Trigonal TiCrMo2C2N2 from first principles

This crystal was built from CrMoCN (P-3m1; itself made from MoN by substitution) by making a 2 + 2 superlattice of Cr and Ti (0001) planes.

We optimised the atoms and lattice with plane-wave PBEsol in VASP, keeping the symmetry. For comparison we relaxed it with the machine-learned potential PET-OMat-S and r2SCAN (VASP).

Computing times, on virtual CPUs of a shared Intel Xeon server
Method | k-points | One run
PBEsol (VASP) | 13×13×2 | not given
r2SCAN (VASP) | 13×13×2 | not given
r2SCAN-L (VASP) | 13×13×2 | not given
HSE06 (VASP) | 8×8×1 | not given
PET-OMat-S | n/a | under 1 s on 1 CPU
PBEsol+DMFT (w2dynamics) | 16×16×2 | 27 min on 16 CPUs
One run is the wall time to compute the 16-atom cell from scratch, at fixed geometry with those k-points, plus any analysis of its bands, orbitals and charges, which differs between methods. DMFT's k-points and times are for primitive cells, which can have fewer atoms, and one run covers its bands and all the iterations of its loop.

The formation energy's elemental references include diamond-cubic C. Bulk TiCrMo2C2N2 (2 + 2 superlattice) was computed with parallel spins. At its relaxed geometry under PBEsol, one antiparallel start ends within 15 meV per magnetic atom, so the true order is left open.

Property | Method and value
Formation energy (eV/atom) | PBEsol gives −0.500, PET-OMat-S gives −0.428
Spin moment per atom (μB) | PBEsol gives 0.08, r2SCAN gives 0.11
Volume per atom (Å³) | PBEsol gives 9.48, PET-OMat-S gives 9.67, r2SCAN gives 9.71
Bulk modulus (GPa) | PET-OMat-S gives 318

It has no band gap in PBEsol, and the states at the Fermi level are mainly Mo d and Ti d. Dynamical mean-field theory (PBEsol+DMFT in w2dynamics; U = 5.7 eV and J = 0.7 eV on Cr d; U = 3.7 eV and J = 0.53 eV on Mo d; U = 4.6 eV and J = 0.57 eV on Ti d; a static U of 6 eV on N p) describes the paramagnet at 600 K. Such results depend on U and J, and some true Mott insulators stay metals. The paramagnet is a Fermi liquid. It has a mass enhancement of 1.2 and no large unscreened d moment.

At 0 K, PET-OMat-S finds it unstable, with imaginary vibration in a supercell of 64 atoms (down to 115i cm⁻¹).

{"space_group": "P-3m1 (No. 164)", "abc_angstrom": [2.819, 2.819, 22.049], "angles": [90, 90, 120], "sites": [["C", "2d", 0.3333, 0.6667, 0.1918], ["C", "2d", 0.6667, 0.3333, 0.3232], ["N", "2d", 0.3333, 0.6667, 0.064], ["N", "2d", 0.6667, 0.3333, 0.4354], ["Ti", "2c", 0, 0, 0.1261], ["Cr", "2c", 0, 0, 0.3785], ["Mo", "1a", 0, 0, 0], ["Mo", "1b", 0, 0, 0.5], ["Mo", "2c", 0, 0, 0.2546]]}